Relaxed structures: SrPbTi2O6

A uniaxial stress strained SrPbTi2O6 along [001]. Positive strain is tensile. The atoms and the rest of the lattice relaxed, so that the only stress is the imposed one.

SrPbTi2O6 (I4mm), -0.75% uniaxial strain along [001], relaxed in PBEsol (Quantum ESPRESSO) (doubtful):
{"group": "I4mm", "cell": {"a": 5.513, "c": 7.925}, "sites": [["O", "4b", 0, 0.5, 0.0112], ["O", "8c", 0.2478, 0.2478, 0.7577], ["Pb", "2a", 0, 0, 0.5435], ["Sr", "2a", 0, 0, 0.0322], ["Ti", "4b", 0, 0.5, 0.2806]]}

SrPbTi2O6 (I4mm), -1.5% uniaxial strain along [001], relaxed in PBEsol (Quantum ESPRESSO) (doubtful):
{"group": "I4mm", "cell": {"a": 5.522, "c": 7.865}, "sites": [["O", "4b", 0, 0.5, 0.0124], ["O", "8c", 0.2479, 0.2479, 0.759], ["Pb", "2a", 0, 0, 0.5409], ["Sr", "2a", 0, 0, 0.0303], ["Ti", "4b", 0, 0.5, 0.2791]]}

SrPbTi2O6 (I4mm), -2.25% uniaxial strain along [001], relaxed in PBEsol (Quantum ESPRESSO) (doubtful):
{"group": "I4mm", "cell": {"a": 5.532, "c": 7.805}, "sites": [["O", "4b", 0, 0.5, 0.4863], ["O", "8c", 0.2481, 0.2481, 0.2396], ["Pb", "2a", 0, 0, 0.4621], ["Sr", "2a", 0, 0, 0.9716], ["Ti", "4b", 0, 0.5, 0.2225]]}

SrPbTi2O6 (I4mm), -2.25% uniaxial strain along [001], other dimensions held, relaxed in PBEsol (Quantum ESPRESSO) (doubtful):
{"group": "I4mm", "cell": {"a": 5.504, "c": 7.805}, "sites": [["O", "4b", 0, 0.5, 0.0141], ["O", "8c", 0.2482, 0.2482, 0.7607], ["Pb", "2a", 0, 0, 0.5365], ["Sr", "2a", 0, 0, 0.0279], ["Ti", "4b", 0, 0.5, 0.2775]]}
